Computed properties of MgCu2Zn4 (I4/mmm)

The starting structure is a calculated one from the Alexandria database (agm003258090).

The geometry is from r2SCAN (our DFT code, 500 eV cutoff) under symmetry constraints. Values from PBEsol (our DFT code) and the machine-learned potential PET-OMat-S follow a separate relaxation.

Computing times, on virtual CPUs of a shared Intel Xeon server
Method | k-points | One run
r2SCAN (our DFT code) | 9×9×9 | 1.7 min on 1 CPU
r2SCAN (GPAW) | 9×9×9 | not given
PBEsol (our DFT code) | 9×9×9 | 64 s on 1 CPU
r2SCAN+D4 (our DFT code) | 9×9×9 | 99 s on 1 CPU
HSE06 (our DFT code) | 9×9×9 | 63 s on 12 CPUs
HSE12s (our DFT code) | 9×9×9 | 62 s on 12 CPUs
PET-OMat-S | n/a | under 1 s on 1 CPU
One run is the wall time to compute the 7-atom cell from scratch, at fixed geometry with those k-points, plus any analysis of its bands, orbitals and charges, which differs between methods.

The density of states is a broadened average over interpolated bands, and can be 20% or more from the value at the Fermi level itself.

data_MgCu2Zn4
_symmetry_space_group_name_H-M 'I4/mmm'
_symmetry_Int_Tables_number 139
_cell_length_a 6.363
_cell_length_b 6.363
_cell_length_c 4.909
_cell_angle_alpha 90
_cell_angle_beta 90
_cell_angle_gamma 90
loop_
_atom_site_label
_atom_site_fract_x
_atom_site_fract_y
_atom_site_fract_z
Mg1 0 0 0
Cu1 0 0.5 0.25
Zn1 0.3044 0.3044 0

Property | Method and value
Formation energy (eV/atom) | r2SCAN gives −0.070, PBEsol gives −0.072, PET-OMat-S gives −0.081
Volume per atom (Å³) | r2SCAN gives 14.20, PBEsol gives 14.04, PET-OMat-S gives 14.79
Bulk modulus (GPa) | PBEsol gives 100, PET-OMat-S gives 88
Density of states at E_F (states/eV per atom) | r2SCAN gives 0.29, PBEsol gives 0.31
Highest phonon at Γ (cm⁻¹) | PBEsol gives 273, PET-OMat-S gives 255

It has no band gap in r2SCAN. It has none in HSE06 or HSE12s either.

At 0 K, PBEsol finds no imaginary vibration at the zone centre.